Relaxed structures: Sb2Se2Te

Biaxial strain was applied to Sb2Se2Te in the (0001) plane. Positive strain is tensile. Indices refer to the conventional cell of the ordered crystal (R-3m). The atoms and the rest of the lattice relaxed, so that the only stress is the imposed one.

Sb2Se2Te (R-3m), +3% biaxial strain in the (0001) plane, relaxed in PBE+D3(BJ) (VASP):
{"group": "R-3m", "cell": {"a": 4.232, "c": 27.626}, "sites": [["Sb", "6c", 0, 0, 0.4057], ["Se", "6c", 0, 0, 0.2082], ["Te", "3a", 0, 0, 0]]}

Sb2Se2Te (R-3m), +3% biaxial strain in the (0001) plane, other dimensions held, relaxed in PBE+D3(BJ) (VASP):
{"group": "R-3m", "cell": {"a": 4.232, "c": 28.593}, "sites": [["Sb", "6c", 0, 0, 0.4042], ["Se", "6c", 0, 0, 0.211], ["Te", "3a", 0, 0, 0]]}
